Relaxed structures: GeTe

In GeTe, every Te atom was replaced by O or Se. Each began in the structure of GeTe, and the atoms and the lattice relaxed within its symmetry.

GeTe (Fm-3m), relaxed in OFR2 (VASP):
{"group": "Fm-3m", "cell": {"a": 5.906}, "sites": [["Ge", "4a", 0, 0, 0], ["Te", "4b", 0, 0, 0.5]]}

GeO (Fm-3m), unstable to distortion according to a learned potential, relaxed in r2SCAN (our DFT code):
{"group": "Fm-3m", "cell": {"a": 4.731}, "sites": [["Ge", "4b", 0, 0, 0.5], ["O", "4a", 0, 0, 0]]}

GeO (Fm-3m), unstable to distortion according to a learned potential, relaxed in LDA (GPAW):
{"group": "Fm-3m", "cell": {"a": 4.646}, "sites": [["Ge", "4a", 0, 0, 0], ["O", "4b", 0, 0, 0.5]]}

GeO (Fm-3m), unstable to distortion according to a learned potential, relaxed in OFR2 (VASP):
{"group": "Fm-3m", "cell": {"a": 4.702}, "sites": [["Ge", "4b", 0, 0, 0.5], ["O", "4a", 0, 0, 0]]}

GeSe (Fm-3m), unstable to distortion according to a learned potential, relaxed in OFR2 (VASP):
{"group": "Fm-3m", "cell": {"a": 5.561}, "sites": [["Ge", "4a", 0, 0, 0], ["Se", "4b", 0, 0, 0.5]]}
